Relaxed structures: BaAg2SiS3Se

In BaAg2SiS3Se, one Se atom in 4 was replaced by Cl, As or Br. All runs used one cell of 32 atoms, in which the atoms and the lattice relaxed.

Cl substituting for Se in BaAg2SiS3Se (Cm), 1 in 4, relaxed in r2SCAN:
32
Lattice="0 9.7482 0 -0.1482 0 -9.7869 -7.9952 -4.8741 4.8816" pbc="T T T"
Ba -2.072 4.874 -7.365
S -0.876 1.768 -7.269
S -0.876 7.98 -7.269
Si -2.079 0 -7.235
S -3.374 0 -5.549
Ag -4.87 -2.142 -4.917
Ag -4.87 2.142 -4.917
Ag -7.769 -2.526 -4.83
Ag -7.769 2.526 -4.83
Se -7.252 0 -4.302
Cl -3.199 4.874 -4.106
Ba -2.023 0 -2.552
S -0.783 3.105 -2.458
Ba -6.1 4.874 -2.542
S -0.783 6.643 -2.458
S -4.805 -1.777 -2.377
Si -5.989 0 -2.357
S -4.805 1.777 -2.377
Si -1.902 4.874 -2.321
S -7.275 0 -0.67
S -3.224 4.874 -0.675
Ag -8.021 -2.407 -0.027
Ag -8.021 2.407 -0.027
Ag -4.028 2.494 0.048
Ag -4.028 7.254 0.048
Se -3.13 0 0.597
Se -7.12 4.874 0.588
Ba -5.986 0 2.311
S -4.667 3.13 2.528
Si -5.89 4.874 2.503
S -4.667 6.618 2.528
S -7.233 4.874 4.168

Cl substituting for Se in BaAg2SiS3Se (Cm), 1 in 4, relaxed in PBEsol:
32
Lattice="0 9.6117 0 -0.151 0 -9.6118 -7.8961 -4.8059 4.7904" pbc="T T T"
Ba -2.042 4.806 -7.244
Si -2.059 0 -7.115
S -0.848 1.77 -7.138
S -0.848 7.842 -7.138
S -3.373 0 -5.437
Ag -4.855 -2.076 -4.826
Ag -4.855 2.076 -4.826
Ag -7.745 -2.492 -4.739
Ag -7.745 2.492 -4.739
Se -7.148 0 -4.276
Cl -3.159 4.806 -4.056
Ba -1.987 0 -2.536
Ba -6.014 4.806 -2.532
S -0.74 3.033 -2.399
S -0.74 6.579 -2.399
S -4.717 -1.782 -2.33
Si -5.9 0 -2.32
S -4.717 1.782 -2.33
Si -1.871 4.806 -2.277
S -7.212 0 -0.648
S -3.204 4.806 -0.63
Ag -7.909 -2.367 -0.018
Ag -7.909 2.367 -0.018
Ag -3.991 2.473 0.062
Ag -3.991 7.138 0.062
Se -3.095 0 0.536
Se -7.022 4.806 0.536
Ba -5.901 0 2.24
S -4.584 3.061 2.501
Si -5.81 4.806 2.463
S -4.584 6.551 2.501
S -7.179 4.806 4.111

Cl substituting for Se in BaAg2SiS3Se (Cm), 1 in 4, relaxed in HSE06:
32
Lattice="0 9.775 0 -0.1449 0 -9.809 -8.0373 -4.8875 4.8959" pbc="T T T"
Ba -2.076 4.888 -7.403
Si -2.089 0 -7.251
S -0.882 1.762 -7.292
S -0.882 8.013 -7.292
S -3.37 0 -5.558
Ag -4.868 -2.119 -4.936
Ag -4.868 2.119 -4.936
Ag -7.852 -2.527 -4.849
Ag -7.852 2.527 -4.849
Se -7.263 0 -4.309
Cl -3.21 4.888 -4.081
Ba -2.033 0 -2.537
S -0.787 3.125 -2.465
Ba -6.154 4.888 -2.531
S -0.787 6.65 -2.465
S -4.829 -1.77 -2.382
Si -6.015 0 -2.363
S -4.829 1.77 -2.382
Si -1.914 4.888 -2.325
S -7.313 0 -0.685
S -3.231 4.888 -0.677
Ag -8.064 -2.418 -0.03
Ag -8.064 2.418 -0.03
Ag -4.034 2.501 0.044
Ag -4.034 7.274 0.044
Se -3.161 0 0.617
Se -7.165 4.888 0.618
Ba -6.029 0 2.313
S -4.686 3.151 2.537
Si -5.914 4.888 2.52
S -4.686 6.624 2.537
S -7.244 4.888 4.192

As substituting for Se in BaAg2SiS3Se (Cm), 1 in 4, relaxed in r2SCAN:
32
Lattice="0 9.5913 0 -0.1581 0 -9.8205 -7.9575 -4.7956 4.8896" pbc="T T T"
Ba -2.112 4.796 -7.48
Si -2.053 0 -7.294
S -0.852 1.757 -7.286
S -0.852 7.834 -7.286
S -3.346 0 -5.591
Ag -3.726 2.416 -4.954
Ag -3.726 7.175 -4.954
Ag -8.087 -2.466 -4.87
Ag -8.087 2.466 -4.87
Ag -0.602 2.548 -4.847
Ag -0.602 7.043 -4.847
Se -7.206 0 -4.304
As -3.113 4.796 -4.348
Ba -2.026 0 -2.468
Ba -5.976 4.796 -2.518
S -4.777 -1.758 -2.422
Si -5.981 0 -2.363
S -4.777 1.758 -2.422
Si -1.978 4.796 -2.365
S -0.759 3.027 -2.333
S -0.759 6.564 -2.333
S -7.251 0 -0.666
S -3.207 4.796 -0.619
Ag -4.123 -2.453 -0.008
Ag -4.123 2.453 -0.008
Se -3.126 0 0.616
Se -7.25 4.796 0.591
Ba -5.977 0 2.362
S -4.753 3.033 2.447
S -4.753 6.559 2.447
Si -5.951 4.796 2.465
S -7.14 4.796 4.251

As substituting for Se in BaAg2SiS3Se (Cm), 1 in 4, relaxed in PBEsol:
32
Lattice="0 9.4613 0 -0.1468 0 -9.6814 -7.838 -4.7307 4.8276" pbc="T T T"
Ag -0.155 2.283 -9.597
Ag -0.155 7.178 -9.597
Ba -2.065 4.731 -7.383
Si -2.005 0 -7.188
S -0.798 1.757 -7.171
S -0.798 7.704 -7.171
S -3.314 0 -5.495
Ag -3.681 2.379 -4.884
Ag -3.681 7.083 -4.884
Ag -0.636 2.547 -4.767
Ag -0.636 6.914 -4.767
Se -7.101 0 -4.273
As -3.018 4.731 -4.311
Ba -1.991 0 -2.453
Ba -5.865 4.731 -2.49
S -4.679 -1.761 -2.391
S -4.679 1.761 -2.391
Si -5.887 0 -2.328
S -0.711 2.958 -2.277
Si -1.926 4.731 -2.306
S -0.711 6.503 -2.277
S -7.17 0 -0.632
S -3.184 4.731 -0.582
Ag -4.043 -2.417 -0.005
Ag -4.043 2.417 -0.005
Se -7.171 4.731 0.55
Se -3.077 0 0.573
Ba -5.876 0 2.316
S -4.662 2.967 2.416
Si -5.868 4.731 2.425
S -4.662 6.494 2.416
S -7.047 4.731 4.222

Br substituting for Se in BaAg2SiS3Se (Cm), 1 in 4, relaxed in r2SCAN:
32
Lattice="0 9.7317 0 -0.1651 0 -9.8249 -8.0138 -4.8658 4.8866" pbc="T T T"
Ba -2.093 4.866 -7.471
Si -2.099 0 -7.261
S -0.896 1.769 -7.29
S -0.896 7.963 -7.29
S -3.39 0 -5.569
Ag -4.883 -2.14 -4.957
Ag -4.883 2.14 -4.957
Ag -7.781 -2.529 -4.833
Ag -7.781 2.529 -4.833
Se -7.251 0 -4.329
Br -3.256 4.866 -4.248
Ba -2.041 0 -2.545
Ba -6.155 4.866 -2.537
S -4.832 -1.775 -2.388
Si -6.014 0 -2.366
S -4.832 1.775 -2.388
S -0.753 3.095 -2.426
S -0.753 6.637 -2.426
Si -1.862 4.866 -2.278
S -7.318 0 -0.689
S -3.239 4.866 -0.681
Ag -8.038 -2.395 -0.031
Ag -8.038 2.395 -0.031
Ag -4.074 2.478 0.026
Ag -4.074 7.254 0.026
Se -3.13 0 0.606
Se -7.175 4.866 0.588
Ba -5.99 0 2.307
S -4.697 3.12 2.494
Si -5.917 4.866 2.489
S -4.697 6.612 2.494
S -7.245 4.866 4.169

Br substituting for Se in BaAg2SiS3Se (Cm), 1 in 4, relaxed in PBEsol:
32
Lattice="0 9.5935 0 -0.1607 0 -9.6455 -7.9185 -4.7968 4.7992" pbc="T T T"
Ba -2.051 4.797 -7.347
S -0.864 1.771 -7.152
S -0.864 7.823 -7.152
Si -2.074 0 -7.135
S -3.384 0 -5.452
Ag -4.856 -2.084 -4.859
Ag -4.856 2.084 -4.859
Ag -7.749 -2.496 -4.731
Ag -7.749 2.496 -4.731
Se -7.147 0 -4.301
Br -3.223 4.797 -4.194
Ba -2.004 0 -2.527
Ba -6.069 4.797 -2.513
S -0.712 3.021 -2.37
S -0.712 6.572 -2.37
S -4.745 -1.781 -2.341
Si -5.927 0 -2.327
S -4.745 1.781 -2.341
Si -1.836 4.797 -2.242
S -7.253 0 -0.665
S -3.221 4.797 -0.64
Ag -7.937 -2.353 -0.01
Ag -7.937 2.353 -0.01
Ag -4.031 2.459 0.042
Ag -4.031 7.135 0.042
Se -3.095 0 0.545
Se -7.079 4.797 0.545
Ba -5.911 0 2.239
S -4.612 3.05 2.471
Si -5.837 4.797 2.456
S -4.612 6.544 2.471
S -7.187 4.797 4.121

Br substituting for Se in BaAg2SiS3Se (Cm), 1 in 4, relaxed in r2SCAN+D4:
32
Lattice="0 9.6943 0 -0.1576 0 -9.789 -7.9453 -4.8471 4.8736" pbc="T T T"
Ba -2.065 4.847 -7.444
S -0.881 1.77 -7.262
S -0.881 7.924 -7.262
Si -2.075 0 -7.237
S -3.361 0 -5.546
Ag -4.837 -2.142 -4.93
Ag -4.837 2.142 -4.93
Ag -7.732 -2.521 -4.805
Ag -7.732 2.521 -4.805
Se -7.186 0 -4.32
Br -3.223 4.847 -4.246
Ba -2.018 0 -2.544
Ba -6.091 4.847 -2.531
S -4.78 -1.776 -2.377
Si -5.957 0 -2.358
S -4.78 1.776 -2.377
S -0.743 3.075 -2.411
S -0.743 6.62 -2.411
Si -1.845 4.847 -2.268
S -7.252 0 -0.679
S -3.22 4.847 -0.674
Ag -7.961 -2.383 -0.018
Ag -7.961 2.383 -0.018
Ag -4.045 2.469 0.034
Ag -4.045 7.225 0.034
Se -3.097 0 0.591
Se -7.103 4.847 0.579
Ba -5.933 0 2.305
S -4.65 3.101 2.492
Si -5.864 4.847 2.485
S -4.65 6.593 2.492
S -7.192 4.847 4.159

Br substituting for Se in BaAg2SiS3Se (Cm), 1 in 4, relaxed in HSE06:
32
Lattice="0 9.7586 0 -0.16 0 -9.8413 -8.0583 -4.8793 4.8996" pbc="T T T"
Ba -2.095 4.879 -7.484
Si -2.112 0 -7.275
S -0.904 1.762 -7.31
S -0.904 7.996 -7.31
S -3.391 0 -5.577
Ag -4.875 -2.126 -4.969
Ag -4.875 2.126 -4.969
Ag -7.865 -2.529 -4.852
Ag -7.865 2.529 -4.852
Se -7.272 0 -4.325
Br -3.27 4.879 -4.217
Ba -2.052 0 -2.532
Ba -6.212 4.879 -2.528
S -4.854 -1.769 -2.391
Si -6.039 0 -2.37
S -4.854 1.769 -2.391
S -0.761 3.114 -2.437
S -0.761 6.644 -2.437
Si -1.877 4.879 -2.286
S -7.346 0 -0.696
S -3.239 4.879 -0.68
Ag -8.083 -2.406 -0.039
Ag -8.083 2.406 -0.039
Ag -4.076 2.488 0.027
Ag -4.076 7.271 0.027
Se -3.165 0 0.623
Se -7.22 4.879 0.616
Ba -6.033 0 2.318
S -4.719 3.142 2.505
Si -5.945 4.879 2.505
S -4.719 6.616 2.505
S -7.26 4.879 4.19
